Cs2SrPb2Se4 (C2/m)

The starting structure is a calculated one from the Alexandria database (agm004559637).

r2SCAN: meta-GGA DFT, gave the structure
HSE06: hybrid DFT, relaxed for itself
PBEsol: plane-wave DFT, relaxed for itself
SevenNet-l3i5: machine-learned potential, relaxed for itself

Computing times, on virtual CPUs of a shared AMD EPYC server
Method | k-points | One run
r2SCAN | 6×3×6 | 1.9 min on 1 CPU
PBEsol | 6×3×6 | 71 s on 1 CPU
r2SCAN+rVV10 | 6×3×6 | 64 s on 1 CPU
DD-RSH-CAM | 3×2×3 | 2.2 min on 1 CPU
HSE06 | 4×2×4 | 95 s on 2 CPUs
SevenNet-l3i5 | n/a | under 1 s on 1 CPU
One run is the wall time to compute the 9-atom cell from scratch, at fixed geometry with those k-points, plus any analysis of its bands, orbitals and charges, which differs between methods. One run of DD-RSH-CAM leaves out the run for its permittivity. Semilocal runs correct the energies, forces and stresses of HSE06 for a coarse k-mesh, and a single run's time leaves them out.

Spin-orbit coupling is left out of the properties listed below, though the crystal holds Pb. The HSE06 k-mesh is coarse, which can put its gap about 0.05 eV off.

Property | r2SCAN | HSE06 | PBEsol | SevenNet-l3i5
Band gap (eV) | 1.45 | 1.71 | 1.09 | n/a
Formation energy (eV/atom) | −1.293 | −1.189 | −1.073 | −1.102
Volume per atom (Å³) | 37.11 | 37.54 | 35.32 | 38.93
Mean static permittivity | 11.1 | n/a | n/a | n/a
Bulk modulus (GPa) | n/a | 17 | 20 | 16
Harmonic-mean electron mass (m_e) | 0.394 | 0.379 | 0.338 | n/a
Harmonic-mean hole mass (m_e) | 1.06 | 0.94 | 0.95 | n/a
Mean electronic permittivity | 5.37 | n/a | n/a | n/a
Shear modulus (GPa) | n/a | 8 | 10 | 6
Debye temperature from elasticity (K) | n/a | 122 | 131 | 109
Highest TO phonon at Γ (cm⁻¹) | 178 | 180 | 176 | 173

In r2SCAN the gap is nearly direct; the valence edge is mainly Se p.

At 0 K, r2SCAN finds no imaginary vibration at the zone centre.

The crystal is monoclinic (C2/m). Its primitive cell in POSCAR format:
Cs2SrPb2Se4
1.0
0.9761 -4.2459 0
4.1135 0.9456 8.0338
-9.7887 -0.0152 -0.0019
Se Sr Cs Pb
4 1 2 2
Direct
0.183 0.2338 0.3661
0.817 0.7662 0.6339
0.469 0.2133 0.9379
0.531 0.7867 0.0621
0 0 0
0.1193 0.5503 0.2386
0.8807 0.4497 0.7614
0.316 0.968 0.632
0.684 0.032 0.368